Relaxed structures: TiCuAl3

Films of TiCuAl3 with (11-20) faces were cut to different thicknesses. Each has the bulk's composition, and bare surfaces. Indices refer to the conventional cell of the ordered crystal (P3m1). The in-plane lattice was held at the bulk's, and all atoms relaxed.

The (11-20) surface of TiCuAl3 (P3m1), 4.2 Å film, relaxed in PBEsol (VASP):
10
Lattice="5.4195 0 0 0 7.206 0 0 0 15.0802" pbc="T T F"
Al 4.721 3.598 6.329
Al 3.537 1.143 6.432
Al 2.326 6.005 6.53
Cu 4.889 6.09 6.502
Ti 0.785 1.18 6.815
Ti 0.785 4.783 8.266
Al 2.326 2.402 8.55
Cu 4.889 2.487 8.578
Al 3.537 4.746 8.648
Al 4.721 7.201 8.751

The (11-20) surface of TiCuAl3 (P3m1), 6.2 Å film, relaxed in PBEsol (VASP):
15
Lattice="5.4195 0 0 0 7.206 0 0 0 17.1604" pbc="T T F"
Al 3.546 1.132 6.335
Al 4.834 3.615 6.326
Cu 4.806 6.044 6.529
Al 2.187 6.009 6.58
Ti 0.801 1.236 6.656
Al 4.815 0.028 8.58
Al 2.36 2.332 8.58
Cu 4.962 2.492 8.58
Ti 0.786 4.755 8.58
Al 3.504 4.764 8.58
Ti 0.801 1.236 10.505
Al 2.187 6.009 10.58
Cu 4.806 6.044 10.631
Al 3.546 1.132 10.825
Al 4.834 3.615 10.835

The (11-20) surface of TiCuAl3 (P3m1), 8.3 Å film, relaxed in PBEsol (VASP):
20
Lattice="5.4195 0 0 0 7.206 0 0 0 19.2406" pbc="T T F"
Al 4.848 3.604 6.35
Al 3.553 1.15 6.524
Cu 4.8 6.06 6.542
Ti 0.781 1.292 6.561
Al 2.132 6.095 6.605
Ti 0.804 4.721 8.469
Al 2.157 2.345 8.617
Cu 4.818 2.395 8.607
Al 3.506 4.768 8.553
Al 5.117 7.203 8.6
Al 5.117 3.6 10.641
Al 2.157 5.948 10.623
Cu 4.818 5.998 10.634
Al 3.506 1.165 10.687
Ti 0.804 1.118 10.771
Al 2.132 2.492 12.636
Cu 4.8 2.457 12.699
Al 3.553 4.753 12.717
Ti 0.781 4.895 12.68
Al 4.848 0.001 12.89
